Crystal record: Ag2HfP2 (P-3m1)

This crystal was built from Cu2HfP2 (P-3m1) by replacing Cu by Ag.

How was it computed?
Structure relaxed by r2SCAN in our DFT code. Relaxed separately: PBEsol (our DFT code), the machine-learned potential PET-MAD-S 1.6 and LAK (VASP).

Computing times, on virtual CPUs of a shared AMD EPYC server
Method | k-points | One run
r2SCAN (our DFT code) | 12×12×7 | 53 s on 1 CPU
r2SCAN (VASP) | 12×12×7 | not given
PBEsol (our DFT code) | 12×12×7 | 31 s on 1 CPU
LAK (VASP) | 12×12×7 | not given
HSE03 (our DFT code) | 10×10×6 | 45 s on 6 CPUs
HSE06 (our DFT code) | 10×10×6 | 46 s on 6 CPUs
PET-MAD-S 1.6 | n/a | under 1 s on 1 CPU
One run is the wall time to compute the 5-atom cell from scratch, at fixed geometry with those k-points, plus any analysis of its bands, orbitals and charges, which differs between methods.

The formation energy's elemental references include orthorhombic P. The density of states is a broadened average over interpolated bands, and can be 20% or more from the value at the Fermi level itself.

Where are the atoms?
The crystal is trigonal (P-3m1). Its primitive cell in extended XYZ format, in Å:
5
Lattice="3.9699 0 0 -1.9849 3.438 0 0 0 6.7235" pbc="T T T"
P 0 2.292 5.323
P 1.985 1.146 1.4
Ag 0 2.292 2.523
Ag 1.985 1.146 4.201
Hf 0 0 0

What does the calculation predict?
Band gap (eV): r2SCAN gives 0.00, PBEsol gives 0.00, LAK gives 0.24
Formation energy (eV/atom): r2SCAN gives −0.454, PBEsol gives −0.413, PET-MAD-S 1.6 gives −0.468
Volume per atom (Å³): r2SCAN gives 18.35, PBEsol gives 17.65, PET-MAD-S 1.6 gives 18.33, LAK gives 19.37
Bulk modulus (GPa): PBEsol gives 121, PET-MAD-S 1.6 gives 109
Density of states at E_F (states/eV per atom): r2SCAN gives 0.05, PBEsol gives 0.11
Shear modulus (GPa): PBEsol gives 52, PET-MAD-S 1.6 gives 40
Debye temperature from elasticity (K): PBEsol gives 315, PET-MAD-S 1.6 gives 279
Highest phonon at Γ (cm⁻¹): r2SCAN gives 300, PBEsol gives 297, PET-MAD-S 1.6 gives 304

It has no band gap in r2SCAN, and the states at the Fermi level are mainly Hf d and P p.

What is known of its stability?
At 0 K, r2SCAN finds no imaginary vibration at the zone centre.